Monoclinic Al2TaNbSe8 from first principles

Al2TaNbSe8 was built from V2TaNbO8 (C2/m; itself made from VNbO4 by substitution) by replacing O by Se, then replacing V by Al.

Method
We optimised the atoms and lattice with plane-wave LDA in VASP, keeping the symmetry. For comparison we relaxed it with the machine-learned potential SevenNet-0.

Computing times, on virtual CPUs of a shared server
Method | k-points | One run
LDA (VASP) | 6×6×5 | 4.4 min on 2 CPUs
SevenNet-0 | n/a | under 1 s on 1 CPU
One run is the wall time to compute the 12-atom cell from scratch, at fixed geometry with those k-points, plus any analysis of its bands, orbitals and charges, which differs between methods.

A machine-learned potential finds that this structure, once disturbed, distorts and gains at least 9 meV per atom. The density of states is a broadened average over interpolated bands, and can be 20% or more from the value at the Fermi level itself.

Properties
Method | Formation energy (eV/atom) | Volume per atom (Å³) | Bulk modulus (GPa) | Density of states within 0.4 eV of E_F (states/eV per atom)
LDA | −0.673 | 20.96 | n/a | 0.28
SevenNet-0 | −0.637 | 22.24 | 46 | n/a

It has no band gap in LDA.

Stability
At 0 K, SevenNet-0 finds it unstable, with imaginary vibration at the zone centre (down to 91i cm⁻¹).

Structure
The crystal is monoclinic (C2/m). Its primitive cell in fractional coordinates:
a, b, c = 6.651, 6.651, 6.314 Å; α, β, γ = 92.72°, 92.72°, 64.4°
Se 0.618 0.618 0.8572
Se 0.382 0.382 0.1428
Se 0.3873 0.8868 0.3592
Se 0.1132 0.6127 0.6408
Se 0.1183 0.1183 0.8594
Se 0.8817 0.8817 0.1406
Se 0.8868 0.3873 0.3592
Se 0.6127 0.1132 0.6408
Al 0.5 0 0
Al 0 0.5 0
Nb 0 0 0.5
Ta 0.5 0.5 0.5